Relaxed structures: EuCuSb

One point defect at a time was put into EuCuSb: Sb-on-Cu antisite; Cu-on-Sb antisite; Sb interstitial. The perfect cell has 24 atoms. Its lattice was held, and the atoms relaxed.

EuCuSb (P63/mmc), spin-polarized, relaxed in PBEsol:
{"group": "P6_3/mmc", "cell": {"a": 4.423, "c": 8.221}, "sites": [["Cu", "2c", "1/3", "2/3", 0.25], ["Eu", "2a", 0, 0, 0], ["Sb", "2d", "1/3", "2/3", 0.75]]}

EuCuSb (P63/mmc), spin-polarized, relaxed in r2SCAN:
{"group": "P6_3/mmc", "cell": {"a": 4.466, "c": 8.564}, "sites": [["Cu", "2d", "1/3", "2/3", 0.75], ["Eu", "2a", 0, 0, 0], ["Sb", "2c", "1/3", "2/3", 0.25]]}

A neutral Sb-on-Cu antisite in EuCuSb (P63/mmc), 24-atom cell, spin-polarized, relaxed in PBEsol:
{"group": "P-6m2", "cell": {"a": 8.845, "c": 8.221}, "sites": [["Cu", "1f", "2/3", "1/3", 0.5], ["Cu", "3j", 0.5053, 0.0106, 0], ["Cu", "3k", 0.166, 0.3319, 0.5], ["Eu", "2h", "1/3", "2/3", 0.2705], ["Eu", "6n", 0.3289, 0.1645, 0.2495], ["Sb", "1a", 0, 0, 0], ["Sb", "1b", 0, 0, 0.5], ["Sb", "1e", "2/3", "1/3", 0], ["Sb", "3j", 0.1864, 0.3729, 0], ["Sb", "3k", 0.5021, 0.0043, 0.5]]}

A neutral Sb-on-Cu antisite in EuCuSb (P63/mmc), 24-atom cell, spin-polarized, relaxed in r2SCAN:
{"group": "P-6m2", "cell": {"a": 8.932, "c": 8.564}, "sites": [["Cu", "1e", "2/3", "1/3", 0], ["Cu", "3j", 0.1659, 0.3319, 0], ["Cu", "3k", 0.5053, 0.0105, 0.5], ["Eu", "2h", "1/3", "2/3", 0.2294], ["Eu", "6n", 0.3285, 0.1643, 0.2503], ["Sb", "1a", 0, 0, 0], ["Sb", "1b", 0, 0, 0.5], ["Sb", "1f", "2/3", "1/3", 0.5], ["Sb", "3j", 0.502, 0.0039, 0], ["Sb", "3k", 0.1873, 0.3747, 0.5]]}

A neutral Cu-on-Sb antisite in EuCuSb (P63/mmc), 24-atom cell, spin-polarized, relaxed in PBEsol:
{"group": "P-6m2", "cell": {"a": 8.845, "c": 8.221}, "sites": [["Cu", "1a", 0, 0, 0], ["Cu", "1b", 0, 0, 0.5], ["Cu", "1f", "2/3", "1/3", 0.5], ["Cu", "3j", 0.5006, 0.0012, 0], ["Cu", "3k", 0.16, 0.3199, 0.5], ["Eu", "2h", "1/3", "2/3", 0.249], ["Eu", "6n", 0.3252, 0.1626, 0.2582], ["Sb", "1e", "2/3", "1/3", 0], ["Sb", "3j", 0.1664, 0.3328, 0], ["Sb", "3k", 0.002, 0.501, 0.5]]}

A neutral Cu-on-Sb antisite in EuCuSb (P63/mmc), 24-atom cell, spin-polarized, relaxed in r2SCAN:
{"group": "P-6m2", "cell": {"a": 8.932, "c": 8.564}, "sites": [["Cu", "1a", 0, 0, 0], ["Cu", "1b", 0, 0, 0.5], ["Cu", "1e", "2/3", "1/3", 0], ["Cu", "3j", 0.1599, 0.3198, 0], ["Cu", "3k", 0.5006, 0.0012, 0.5], ["Eu", "2h", "1/3", "2/3", 0.2508], ["Eu", "6n", 0.3248, 0.1624, 0.2433], ["Sb", "1f", "2/3", "1/3", 0.5], ["Sb", "3j", 0.0012, 0.5006, 0], ["Sb", "3k", 0.1666, 0.3333, 0.5]]}

A neutral Sb interstitial in EuCuSb (P63/mmc), 24-atom cell, spin-polarized, relaxed in PBEsol:
{"group": "P-6m2", "cell": {"a": 8.845, "c": 8.221}, "sites": [["Cu", "1a", 0, 0, 0], ["Cu", "1f", "2/3", "1/3", 0.5], ["Cu", "3j", 0.0041, 0.502, 0], ["Cu", "3k", 0.1513, 0.3027, 0.5], ["Eu", "2h", "1/3", "2/3", 0.2581], ["Eu", "6n", 0.3655, 0.1827, 0.2427], ["Sb", "1e", "2/3", "1/3", 0], ["Sb", "2g", 0, 0, 0.3299], ["Sb", "3j", 0.1692, 0.3384, 0], ["Sb", "3k", 0.0037, 0.5019, 0.5]]}

A neutral Sb interstitial in EuCuSb (P63/mmc), 24-atom cell, spin-polarized, relaxed in r2SCAN:
{"group": "P-6m2", "cell": {"a": 8.932, "c": 8.564}, "sites": [["Cu", "1b", 0, 0, 0.5], ["Cu", "1e", "2/3", "1/3", 0], ["Cu", "3j", 0.152, 0.304, 0], ["Cu", "3k", 0.0051, 0.5025, 0.5], ["Eu", "2h", "1/3", "2/3", 0.2417], ["Eu", "6n", 0.3652, 0.1826, 0.2586], ["Sb", "1f", "2/3", "1/3", 0.5], ["Sb", "2g", 0, 0, 0.1629], ["Sb", "3j", 0.0022, 0.5011, 0], ["Sb", "3k", 0.1692, 0.3384, 0.5]]}
